Relaxed structures: Zr3MoRu2Si3

One point defect at a time was put into Zr3MoRu2Si3: Si vacancy (next to 1 Mo, 2 Ru and 6 Zr); Zr vacancy (site 1 of 2); Si-on-Ru antisite. The perfect cell has 27 atoms. Its lattice was held, and the atoms relaxed.

Zr3MoRu2Si3 (Cm), relaxed in r2SCAN+D3(BJ):
{"group": "Cm", "cell": {"a": 6.937, "b": 11.822, "c": 3.483, "beta": 90.0}, "sites": [["Mo", "2a", 0.2485, 0, 0.9998], ["Ru", "4b", 0.3743, 0.3752, 0.0001], ["Si", "2a", 0.493, 0.5, 0.5], ["Si", "4b", 0.0021, 0.3319, 0], ["Zr", "2a", 0.0907, 0.5, 0.5001], ["Zr", "4b", 0.2074, 0.2018, 0.4999]]}

A neutral Si vacancy (next to 1 Mo, 2 Ru and 6 Zr) in Zr3MoRu2Si3 (Cm), 27-atom cell, relaxed in r2SCAN:
26
Lattice="3.5059 -5.9327 -3.4817 -3.5059 -5.9327 3.4817 -3.5059 0 -6.9633" pbc="T T T"
Zr -1.728 -5.935 -7.616
Si -3.457 -3.936 -6.981
Ru -3.481 -10.392 -6.147
Ru -3.526 -1.489 -6.085
Mo -0.013 -5.954 -5.238
Mo -3.502 -5.949 -5.207
Zr -5.18 -8.374 -4.901
Zr -1.812 -8.337 -4.905
Zr -5.263 -3.559 -4.929
Zr -1.7 -3.514 -4.949
Si -0.048 -9.868 -3.495
Si 1.738 -5.925 -3.455
Si -3.516 -2.012 -3.504
Si -5.243 -5.977 -3.439
Si -1.753 -5.906 -3.441
Si 0.012 -1.985 -3.446
Ru -0.013 -7.412 -2.593
Ru -3.531 -4.416 -2.601
Ru -0.004 -4.441 -2.612
Ru -3.468 -7.357 -2.502
Zr -1.804 -9.452 -1.469
Zr -1.768 -2.386 -1.431
Zr -5.284 -5.938 -0.644
Zr -1.757 -5.918 -0.63
Si -0.003 -7.929 -0.034
Mo -3.498 -5.95 1.746

A neutral Si vacancy (next to 1 Mo, 2 Ru and 6 Zr) in Zr3MoRu2Si3 (Cm), 27-atom cell, relaxed in PBEsol:
26
Lattice="3.4887 -5.8906 -3.4574 -3.4887 -5.8906 3.4574 -3.4886 0 -6.9148" pbc="T T T"
Zr -1.715 -5.88 -7.556
Si -3.45 -3.907 -6.933
Ru -3.462 -10.314 -6.1
Ru -3.511 -1.48 -6.041
Mo -3.486 -5.904 -5.175
Mo -0.012 -5.911 -5.2
Zr -5.154 -8.323 -4.865
Zr -1.805 -8.284 -4.868
Zr -5.238 -3.532 -4.896
Zr -1.69 -3.49 -4.926
Si -0.04 -9.799 -3.473
Si -3.499 -1.998 -3.48
Si -5.217 -5.938 -3.411
Si -1.745 -5.862 -3.416
Si 1.731 -5.881 -3.424
Si 0.012 -1.972 -3.426
Ru -0.012 -7.362 -2.574
Ru -3.514 -4.388 -2.581
Ru -0.005 -4.407 -2.591
Ru -3.45 -7.314 -2.491
Zr -1.796 -9.389 -1.467
Zr -1.758 -2.371 -1.421
Zr -5.263 -5.887 -0.634
Zr -1.748 -5.875 -0.626
Si -0.003 -7.872 -0.037
Mo -3.48 -5.905 1.733

A neutral Si vacancy (next to 1 Mo, 2 Ru and 6 Zr) in Zr3MoRu2Si3 (Cm), 27-atom cell, relaxed in r2SCAN+D3(BJ):
26
Lattice="3.483 -5.9111 -3.4685 -3.483 -5.9111 3.4685 -3.483 0 -6.9369" pbc="T T T"
Zr -1.715 -5.908 -7.584
Si -3.436 -3.921 -6.955
Ru -3.458 -10.353 -6.117
Ru -3.502 -1.487 -6.061
Mo -3.48 -5.927 -5.192
Mo -0.012 -5.929 -5.222
Zr -5.143 -8.347 -4.876
Zr -1.804 -8.311 -4.881
Zr -5.228 -3.545 -4.911
Zr -1.686 -3.502 -4.936
Si -0.046 -9.832 -3.483
Si -3.494 -2.005 -3.49
Si -5.208 -5.954 -3.427
Si -1.741 -5.885 -3.431
Si 1.727 -5.904 -3.442
Si 0.013 -1.978 -3.433
Ru -0.012 -7.387 -2.583
Ru -3.506 -4.399 -2.589
Ru -0.005 -4.422 -2.6
Ru -3.447 -7.336 -2.495
Zr -1.796 -9.419 -1.469
Zr -1.756 -2.376 -1.425
Zr -5.252 -5.912 -0.639
Zr -1.745 -5.897 -0.627
Si -0.004 -7.902 -0.035
Mo -3.475 -5.927 1.738

A neutral Zr vacancy (site 1 of 2) in Zr3MoRu2Si3 (Cm), 27-atom cell, relaxed in r2SCAN:
26
Lattice="3.5059 -5.9327 -3.4817 -3.5059 -5.9327 3.4817 -3.5059 0 -6.9633" pbc="T T T"
Zr -1.755 -5.955 -7.615
Ru -3.582 -10.384 -6.085
Ru -3.433 -1.465 -6.058
Mo -3.513 -5.922 -5.243
Mo -0.017 -5.943 -5.243
Zr -1.772 -3.552 -4.994
Zr -5.274 -8.3 -4.898
Zr -1.742 -8.318 -4.917
Zr -5.226 -3.465 -4.897
Si -3.504 -9.887 -3.515
Si 1.733 -6.08 -3.479
Si -1.753 -5.888 -3.452
Si -5.237 -5.86 -3.429
Si -0.116 -2.053 -3.375
Si -3.378 -2.015 -3.366
Ru -3.482 -7.429 -2.614
Ru -0.1 -7.427 -2.578
Ru 0.048 -4.463 -2.612
Ru -3.476 -4.44 -2.608
Zr -1.758 -9.507 -1.432
Zr -1.781 -5.996 -0.646
Zr -5.226 -5.906 -0.635
Si -3.407 -3.861 -0.06
Si -0.103 -3.88 -0.108
Si -0.009 -7.94 0.006
Mo -3.49 -5.916 1.738

A neutral Zr vacancy (site 1 of 2) in Zr3MoRu2Si3 (Cm), 27-atom cell, relaxed in PBEsol:
26
Lattice="3.4887 -5.8906 -3.4574 -3.4887 -5.8906 3.4574 -3.4886 0 -6.9148" pbc="T T T"
Zr -1.748 -5.912 -7.558
Ru -3.585 -10.312 -6.042
Ru -3.416 -1.456 -6.009
Mo -3.497 -5.88 -5.207
Mo -0.016 -5.898 -5.21
Zr -1.763 -3.529 -4.969
Zr -1.732 -8.27 -4.894
Zr -5.252 -8.24 -4.865
Zr -5.197 -3.435 -4.858
Si -3.488 -9.81 -3.497
Si 1.723 -6.052 -3.455
Si -1.741 -5.859 -3.43
Si -5.211 -5.805 -3.396
Si -3.334 -2.003 -3.341
Si -0.138 -2.043 -3.346
Ru -3.471 -7.377 -2.593
Ru -0.094 -7.379 -2.552
Ru -3.434 -4.404 -2.585
Ru 0.042 -4.434 -2.592
Zr -1.754 -9.437 -1.426
Zr -1.775 -5.961 -0.637
Zr -5.197 -5.853 -0.634
Si -3.371 -3.823 -0.066
Si -0.12 -3.845 -0.115
Si -0.013 -7.887 0.007
Mo -3.471 -5.869 1.727

A neutral Zr vacancy (site 1 of 2) in Zr3MoRu2Si3 (Cm), 27-atom cell, relaxed in r2SCAN+D3(BJ):
26
Lattice="3.483 -5.9111 -3.4685 -3.483 -5.9111 3.4685 -3.483 0 -6.9369" pbc="T T T"
Zr -1.744 -5.933 -7.583
Ru -3.554 -10.344 -6.06
Ru -3.419 -1.463 -6.033
Mo -3.491 -5.901 -5.226
Mo -0.014 -5.919 -5.226
Zr -1.764 -3.542 -4.983
Zr -5.246 -8.273 -4.882
Zr -1.725 -8.289 -4.899
Zr -5.189 -3.456 -4.87
Si -3.481 -9.848 -3.504
Si 1.722 -6.051 -3.468
Si -1.741 -5.872 -3.441
Si -5.204 -5.845 -3.418
Si -0.137 -2.049 -3.356
Si -3.333 -2.009 -3.346
Ru -3.462 -7.405 -2.602
Ru -0.088 -7.402 -2.566
Ru -3.449 -4.421 -2.595
Ru 0.039 -4.444 -2.6
Zr -1.747 -9.467 -1.43
Zr -1.772 -5.982 -0.64
Zr -5.189 -5.878 -0.635
Si -0.125 -3.86 -0.114
Si -3.364 -3.84 -0.064
Si -0.008 -7.912 0.009
Mo -3.468 -5.894 1.728

A neutral Si-on-Ru antisite in Zr3MoRu2Si3 (Cm), 27-atom cell, relaxed in r2SCAN:
27
Lattice="3.5059 -5.9327 -3.4817 -3.5059 -5.9327 3.4817 -3.5059 0 -6.9633" pbc="T T T"
Zr -1.766 -6.018 -7.618
Si -3.45 -1.318 -6.212
Ru -3.702 -10.482 -6.052
Mo -0.03 -5.943 -5.264
Mo -3.494 -5.917 -5.228
Zr -1.761 -8.387 -4.96
Zr -5.254 -3.47 -4.96
Zr -1.725 -3.498 -4.97
Zr -5.254 -8.259 -4.848
Si -3.5 -9.903 -3.537
Si -0.018 -9.887 -3.483
Si -1.742 -5.927 -3.489
Si 0.021 -1.997 -3.469
Si 1.598 -5.964 -3.445
Si -5.146 -5.698 -3.377
Si -3.456 -2.043 -3.412
Ru -3.426 -7.402 -2.611
Ru -0.13 -7.429 -2.608
Ru -3.306 -4.417 -2.581
Ru -0.034 -4.442 -2.609
Zr -1.783 -9.514 -1.43
Zr -1.724 -2.401 -1.365
Zr -5.233 -5.957 -0.65
Zr -1.751 -5.947 -0.634
Si -0.056 -7.981 -0.002
Si 0.035 -4.017 -0.048
Mo -3.513 -5.967 1.82

A neutral Si-on-Ru antisite in Zr3MoRu2Si3 (Cm), 27-atom cell, relaxed in PBEsol:
27
Lattice="3.4887 -5.8906 -3.4574 -3.4887 -5.8906 3.4574 -3.4886 0 -6.9148" pbc="T T T"
Zr -1.757 -5.968 -7.564
Si -3.435 -1.357 -6.148
Ru -3.667 -10.395 -6.015
Mo -3.477 -5.878 -5.193
Mo -0.028 -5.896 -5.227
Zr -1.751 -8.325 -4.929
Zr -1.719 -3.472 -4.936
Zr -5.229 -3.448 -4.92
Zr -5.231 -8.204 -4.82
Si -3.483 -9.826 -3.51
Si -0.018 -9.813 -3.458
Si -1.733 -5.885 -3.463
Si 1.601 -5.922 -3.417
Si -5.127 -5.672 -3.356
Si -3.44 -2.021 -3.396
Si 0.02 -1.983 -3.45
Ru -0.124 -7.376 -2.588
Ru -3.414 -7.35 -2.593
Ru -3.3 -4.382 -2.562
Ru -0.034 -4.408 -2.59
Zr -1.773 -9.445 -1.42
Zr -1.717 -2.383 -1.362
Zr -5.208 -5.91 -0.645
Zr -1.745 -5.901 -0.628
Si -0.055 -7.918 -0.005
Si 0.032 -3.986 -0.048
Mo -3.495 -5.924 1.807

A neutral Si-on-Ru antisite in Zr3MoRu2Si3 (Cm), 27-atom cell, relaxed in r2SCAN+D3(BJ):
27
Lattice="3.483 -5.9111 -3.4685 -3.483 -5.9111 3.4685 -3.483 0 -6.9369" pbc="T T T"
Zr -1.756 -5.996 -7.589
Si -3.427 -1.328 -6.179
Ru -3.68 -10.436 -6.03
Mo -3.473 -5.896 -5.21
Mo -0.028 -5.921 -5.246
Zr -1.713 -3.485 -4.951
Zr -1.748 -8.356 -4.945
Zr -5.22 -3.458 -4.939
Zr -5.22 -8.228 -4.829
Si -3.477 -9.866 -3.525
Si -0.019 -9.85 -3.47
Si -1.73 -5.904 -3.477
Si 0.023 -1.99 -3.456
Si 1.592 -5.947 -3.43
Si -5.118 -5.68 -3.364
Si -3.432 -2.033 -3.406
Ru -3.405 -7.376 -2.601
Ru -0.13 -7.404 -2.597
Ru -3.286 -4.399 -2.571
Ru -0.03 -4.424 -2.597
Zr -1.772 -9.482 -1.425
Zr -1.713 -2.391 -1.362
Zr -5.199 -5.934 -0.649
Zr -1.738 -5.922 -0.631
Si -0.057 -7.952 -0.002
Si 0.035 -3.997 -0.045
Mo -3.49 -5.945 1.812
